Relaxed structures: Nb2AlC

Films of Nb2AlC with (10-10) faces were cut to different thicknesses. Each has the bulk's composition, and bare surfaces. Indices refer to the conventional cell of the ordered crystal (P63/mmc). The in-plane lattice was held at the bulk's, and all atoms relaxed.

The (10-10) surface of Nb2AlC (P63/mmc), 5.4 Å film, relaxed in PBE:
16
Lattice="3.1171 0 0 0 13.9393 0 0 0 17.5004" pbc="T T F"
Al 0 10.454 5.86
Nb 0 1.988 7.183
Nb 0 4.981 7.183
C 1.559 0.53 7.406
C 1.559 6.439 7.406
Nb 0 7.89 7.857
Nb 0 13.019 7.857
Al 1.559 10.454 8.087
Al 0 3.485 9.413
Nb 1.559 0.92 9.643
Nb 1.559 6.049 9.643
C 0 7.5 10.094
C 0 13.409 10.094
Nb 1.559 8.958 10.318
Nb 1.559 11.951 10.318
Al 1.559 3.485 11.64

The (10-10) surface of Nb2AlC (P63/mmc), 8.1 Å film, relaxed in PBE:
24
Lattice="3.1171 0 0 0 13.9393 0 0 0 20.2007" pbc="T T F"
Al 0 10.454 6.628
Nb 0 1.747 6.814
Nb 0 5.223 6.814
C 1.559 0.362 7.283
C 1.559 6.608 7.283
Nb 0 7.919 8.076
Nb 0 12.99 8.076
Al 0 3.485 8.821
Al 1.559 10.454 8.933
Nb 1.559 1.281 9.381
Nb 1.559 5.689 9.381
C 0 0 10.1
C 0 6.97 10.1
Nb 1.559 8.25 10.82
Nb 1.559 12.659 10.82
Al 1.559 3.485 11.267
Al 0 10.454 11.379
Nb 0 0.949 12.124
Nb 0 6.021 12.124
C 1.559 7.331 12.917
C 1.559 13.578 12.917
Nb 0 8.717 13.386
Nb 0 12.192 13.386
Al 0 3.485 13.573

The (10-10) surface of Nb2AlC (P63/mmc), 10.8 Å film, relaxed in PBE:
32
Lattice="3.1171 0 0 0 13.9393 0 0 0 22.901" pbc="T T F"
Nb 0 1.565 6.731
Nb 0 5.404 6.731
Al 0 10.454 6.748
C 1.559 0.227 7.269
C 1.559 6.743 7.269
Nb 0 8 8.155
Nb 0 12.909 8.155
Al 0 3.485 8.605
Al 1.559 10.454 9.117
Nb 1.559 1.284 9.291
Nb 1.559 5.686 9.291
C 0 0.016 10.1
C 0 6.954 10.1
Nb 1.559 8.192 10.941
Nb 1.559 12.717 10.941
Al 1.559 3.485 11.117
Al 0 10.454 11.784
Nb 0 1.222 11.959
Nb 0 5.747 11.959
C 1.559 6.985 12.801
C 1.559 13.924 12.801
Nb 0 8.254 13.61
Nb 0 12.655 13.61
Al 0 3.485 13.784
Al 1.559 10.454 14.296
Nb 1.559 1.031 14.746
Nb 1.559 5.939 14.746
C 0 7.197 15.632
C 0 13.712 15.632
Al 1.559 3.485 16.153
Nb 1.559 8.535 16.17
Nb 1.559 12.374 16.17

The (10-10) surface of Nb2AlC (P63/mmc), 13.5 Å film, relaxed in PBE:
40
Lattice="3.1171 0 0 0 13.9393 0 0 0 25.6012" pbc="T T F"
Nb 0 1.521 6.719
Nb 0 5.448 6.719
Al 0 10.454 6.751
C 1.559 0.197 7.265
C 1.559 6.773 7.265
Nb 0 8.019 8.161
Nb 0 12.89 8.161
Al 0 3.485 8.575
Al 1.559 10.454 9.138
Nb 1.559 1.264 9.284
Nb 1.559 5.706 9.284
C 0 6.985 10.097
C 0 13.924 10.097
Nb 1.559 8.207 10.976
Nb 1.559 12.702 10.976
Al 1.559 3.485 11.085
Nb 0 1.232 11.923
Nb 0 5.737 11.923
Al 0 10.454 11.878
C 1.559 0 12.801
C 1.559 6.97 12.801
Al 0 3.485 13.723
Nb 0 8.202 13.678
Nb 0 12.707 13.678
Al 1.559 10.454 14.516
Nb 1.559 1.237 14.626
Nb 1.559 5.732 14.626
C 0 0.015 15.505
C 0 6.954 15.505
Nb 1.559 8.233 16.317
Nb 1.559 12.676 16.317
Al 1.559 3.485 16.463
Al 0 10.454 17.026
Nb 0 1.049 17.44
Nb 0 5.921 17.44
C 1.559 7.167 18.336
C 1.559 13.742 18.336
Al 0 3.485 18.85
Nb 0 8.491 18.882
Nb 0 12.418 18.882
